Computed properties of PbSn2ZnTe4 (C2/m)

This crystal was derived from CdSn2ZnTe4 (C2/m; itself made from CdSnTe2 by substitution) by replacing Cd by Pb.

How was it computed?
Our DFT code relaxed the cell in r2SCAN, with our DFT code's soft PAW datasets, plane waves to 500 eV, Gaussian smearing of 0.1 eV. A copy was also relaxed with PBEsol (our DFT code) and the machine-learned potential PET-MAD-S 1.6.

Computing times, on virtual CPUs of a shared AMD EPYC server
Method | k-points | One run
r2SCAN (our DFT code) | 10×10×6 | 2.3 min on 2 CPUs
PBEsol (our DFT code) | 10×10×6 | 1.7 min on 2 CPUs
OFR2 (VASP) | 10×10×6 | not given
r2SCAN+SOC (our DFT code) | 10×10×6 | 2.7 min on 8 CPUs
HSE06 (our DFT code) | 8×8×5 | 2.3 min on 12 CPUs
HSE06 (VASP) | 8×8×6 | not given
PET-MAD-S 1.6 | n/a | under 1 s on 1 CPU
One run is the wall time to compute the 8-atom cell from scratch, at fixed geometry with those k-points, plus any analysis of its bands, orbitals and charges, which differs between methods. HSE06 (VASP) takes its exact exchange from every second k-point along each axis.

A machine-learned potential finds that this structure, once disturbed, distorts and gains at least 30 meV per atom. The density of states is a broadened average over interpolated bands, and can be 20% or more from the value at the Fermi level itself.

Where are the atoms?
The crystal is monoclinic (C2/m). Its primitive cell in JSON:
{"lattice_angstrom": [[7.3174, -2.1968, 0.052], [7.3174, 2.1968, 0.052], [-1.3557, 0.0, 7.6207]], "species": ["Zn", "Pb", "Sn", "Sn", "Te", "Te", "Te", "Te"], "fractional": [[0.5, 0.5, 0.5], [0.0, 0.0, 0.0], [0.2563, 0.2563, 0.7481], [0.7437, 0.7437, 0.2519], [0.8888, 0.8888, 0.6045], [0.6286, 0.6286, 0.8576], [0.3714, 0.3714, 0.1424], [0.1112, 0.1112, 0.3955]]}

What does the calculation predict?
Property | Method and value
Formation energy (eV/atom) | r2SCAN gives −0.283, PBEsol gives −0.249, PET-MAD-S 1.6 gives −0.309
Volume per atom (Å³) | r2SCAN gives 30.66, PBEsol gives 29.36, PET-MAD-S 1.6 gives 30.66
Bulk modulus (GPa) | PET-MAD-S 1.6 gives 40
Density of states at E_F (states/eV per atom) | r2SCAN gives 0.11, PBEsol gives 0.19

It has no band gap in r2SCAN. It has none in HSE06 either.

What is known of its stability?
At 0 K, r2SCAN finds it unstable, with imaginary vibration at the zone centre (down to 66i cm⁻¹).